Computed properties of SrAgSn (Imm2)

SrAgSn was built from SrAgIn (Imm2) by replacing In by Sn.

Our DFT code relaxed the cell in r2SCAN, with our DFT code's soft PAW datasets, plane waves to 500 eV, Gaussian smearing of 0.1 eV. A copy was also relaxed with PBEsol (our DFT code).

Computing times, on virtual CPUs of a shared AMD EPYC server
Method | k-points | One run
r2SCAN (our DFT code) | 9×9×9 | 2.2 min on 1 CPU
PBEsol (our DFT code) | 9×9×9 | 1.7 min on 1 CPU
SCAN (VASP) | 9×9×9 | not given
OFR2 (VASP) | 9×9×9 | not given
HSE06 (our DFT code) | 7×7×7 | 2.9 min on 8 CPUs
HSEsol (our DFT code) | 7×7×7 | 3.4 min on 8 CPUs
One run is the wall time to compute the 6-atom cell from scratch, at fixed geometry with those k-points, plus any analysis of its bands, orbitals and charges, which differs between methods.

The plasma energy is the unscreened one, from the bands' slopes on the Fermi surface, which was sampled on a fine grid of its own, and not on the k-mesh. It is not the plasmon's energy, which is shifted by transitions between bands. Among metals that have been measured, Drude fits to optical data mostly come within 10% of such values for simple and noble metals. They are up to about 40% lower for transition metals and their compounds, and lower still for strongly correlated ones. The mean over directions is a root mean square. The resistivity is only the part that phonons cause in a perfect, ordered crystal, by the Boltzmann equation with harmonic phonons and no thermal expansion. In tests, half of 74 compounds measured 1.1 to 2 times r2SCAN's value, or 1.2 to 2.1 times PBEsol's, in part from their defects. A quarter measured more, carbides often several times as much, and a few about a third less than was computed. The mean over directions is the inverse of the mean conductivity, and is near a polycrystal's value.

Formation energy (eV/atom): r2SCAN gives −0.581, PBEsol gives −0.563
Volume per atom (Å³): r2SCAN gives 27.26, PBEsol gives 26.12
Resistivity from phonons at 300 K (mean over directions), in μΩ cm: r2SCAN gives 45.6, PBEsol gives 43.5
Drude plasma energy (mean over directions), in eV: r2SCAN gives 2.80, PBEsol gives 3.02

It has no band gap in r2SCAN. It has none in HSE06 or HSEsol either.

At 0 K, r2SCAN finds no imaginary vibration in a supercell of 48 atoms.

{"space_group": "Imm2 (No. 44)", "abc_angstrom": [4.946, 7.76, 8.525], "angles": [90, 90, 90], "sites": [["Sr", "2a", 0, 0, 0.9824], ["Sr", "2b", 0.5, 0, 0.4191], ["Ag", "4d", 0, 0.2215, 0.6156], ["Sn", "4d", 0, 0.2982, 0.2836]]}